Trigonal MgCo3Mn6O16 from first principles

This crystal was derived from Mg2Mo3O8 (P63mc) by replacing Mo by Mn, then replacing 75% of the Mg by Co in an ordered pattern.

Structure relaxed by PBEsol in our DFT code. Relaxed separately: the machine-learned potential SevenNet-l3i5 and r2SCAN (our DFT code).

Computing times, on virtual CPUs of a shared AMD EPYC server
Method | k-points | One run
PBEsol (our DFT code) | 4×4×2 | 63 s on 1 CPU
r2SCAN (our DFT code) | 4×4×2 | 58 s on 1 CPU
r2SCAN0 (our DFT code) | 3×3×2 | 2.7 min on 4 CPUs
HSE06 (our DFT code) | 3×3×2 | 83 s on 4 CPUs
HSE06 (VASP) | 2×2×1 | not given
SevenNet-l3i5 | n/a | 1.1 s on 1 CPU
PBEsol+DMFT (w2dynamics) | 8×8×4 | not given
One run is the wall time to compute the 26-atom cell from scratch, at fixed geometry with those k-points, plus any analysis of its bands, orbitals and charges, which differs between methods. Semilocal runs correct the energies, forces and stresses of r2SCAN0 (our DFT code) and HSE06 (our DFT code) for a coarse k-mesh, and a single run's time leaves them out. DMFT's k-points and times are for primitive cells, which can have fewer atoms, and one run covers its bands and all the iterations of its loop.

The formation energy's elemental references include antiferromagnetic fcc Mn. Bulk MgCo3Mn6O16 was computed with parallel spins. At its relaxed geometry under PBEsol, the lower of two antiparallel starts ends about 130 meV per magnetic atom lower, so the moment, gap and stability given are not the ground state's.

Trigonal, P3m1 (No. 156), with a = 5.703 Å, c = 9.149 Å
O 1a (0, 0, 0.096), 1a (0, 0, 0.588), 1b (1/3, 2/3, 0.807), 1c (2/3, 1/3, 0.310), 3d (0.1628, 0.3256, 0.305), 3d (0.3180, 0.1590, 0.798), 3d (0.0355, 0.5178, 0.573), 3d (0.5163, 0.0325, 0.078)
Co 1b (1/3, 2/3, 0.021), 1c (2/3, 1/3, 0.521), 1b (1/3, 2/3, 0.409)
Mg 1c (2/3, 1/3, 0.915)
Mn 3d (0.1626, 0.3252, 0.695), 3d (0.3270, 0.1635, 0.200)

At 0 K, PBEsol finds no imaginary vibration at the zone centre.

Property | PBEsol | SevenNet-l3i5 | r2SCAN
Band gap (eV) | 0.00 | n/a | 0.64
Formation energy (eV/atom) | −1.583 | n/a | −1.925
Spin moment per atom (μB) | 1.04 | n/a | 1.04
Volume per atom (Å³) | 9.91 | 10.70 | 10.10
Bulk modulus (GPa) | 173 | 125 | 173
Shear modulus (GPa) | 68 | 44 | 74

It has no band gap in PBEsol. In VASP, PBEsol gives a spin moment per atom of 0.88 μB and a volume per atom of 9.68 Å³. Dynamical mean-field theory (PBEsol+DMFT in w2dynamics; U = 8.1 eV and J = 0.88 eV on Co d; U = 6.8 eV and J = 0.76 eV on Mn d; a static U of 8 eV on O p) describes the paramagnet at 600 K. Such results depend on U and J, and a gap is typically 0.6 eV off. The paramagnet is an insulator, whose states are 71% Co and Mn d just below the gap and 81% just above. It has a gap of about 1.9 eV and unscreened d moments of up to 3.0 μB.